Ta2Ti3Mn (R-3m)

Ta2Ti3Mn was built from Ta2V3Co (R-3m) by replacing Co by Mn, then replacing V by Ti.

We optimised the atoms and lattice with plane-wave r2SCAN in our DFT code, keeping the symmetry. For comparison we relaxed it with the hybrid HSE06 (our DFT code) and PBEsol (our DFT code).

Computing times, on virtual CPUs of a shared AMD EPYC server
Method | k-points | One run
r2SCAN (our DFT code) | 9×9×9 | 49 s on 1 CPU
PBEsol (our DFT code) | 9×9×9 | 34 s on 1 CPU
r2SCAN+rVV10 (our DFT code) | 9×9×9 | 39 s on 1 CPU
HSE06 (our DFT code) | 7×7×7 | 45 s on 4 CPUs
RPA@r2SCAN (VASP) | n/a | not given
One run is the wall time to compute the 6-atom cell from scratch, at fixed geometry with those k-points, plus any analysis of its bands, orbitals and charges, which differs between methods. The RPA's time for a cell covers about twenty starts of its program, on the primitive cell and several k-meshes, which count as one run.

The properties listed below are for a state with no moment on Mn. The formation energy's elemental references include antiferromagnetic fcc Mn. HSE06 tends to make a metal's bands too wide and its moments too large, so a GGA is often nearer to measurement. The density of states is a broadened average over interpolated bands, and can be 20% or more from the value at the Fermi level itself.

The crystal is trigonal (R-3m). Its primitive cell in POSCAR format:
Ta2Ti3Mn
1.0
2.6925 1.5545 3.8158
-2.6925 1.5545 3.8158
0 -3.1091 3.8158
Ti Mn Ta
3 1 2
Direct
0 0 0.5
0.5 0 0
0 0.5 0
0 0 0
0.378 0.378 0.378
0.622 0.622 0.622

At 0 K, r2SCAN finds no imaginary vibration at the zone centre. The RPA's numerical error is about 5 meV per atom in a crystal with a clear gap and 15 in one without, or at times three times that, so it doesn't resolve smaller differences. Its formation energies count from magnetic elements whose own energies can be 0.1 to 0.2 eV per atom off. In RPA@r2SCAN (VASP), at the r2SCAN geometry, this crystal's formation energy from the elements is −0.016 eV/atom.

Formation energy (eV/atom): r2SCAN gives −0.002, HSE06 gives 0.199, PBEsol gives −0.085
Volume per atom (Å³): r2SCAN gives 15.97, HSE06 gives 15.95, PBEsol gives 15.55
Bulk modulus (GPa): HSE06 gives 171, PBEsol gives 173
Density of states at E_F (states/eV per atom): r2SCAN gives 0.83, HSE06 gives 0.65, PBEsol gives 0.84
Shear modulus (GPa): HSE06 gives 83, PBEsol gives 70
Debye temperature from elasticity (K): HSE06 gives 385, PBEsol gives 354

It has no band gap in r2SCAN, and the states at the Fermi level are mainly Ti d and Ta d. It has none in HSE06 either.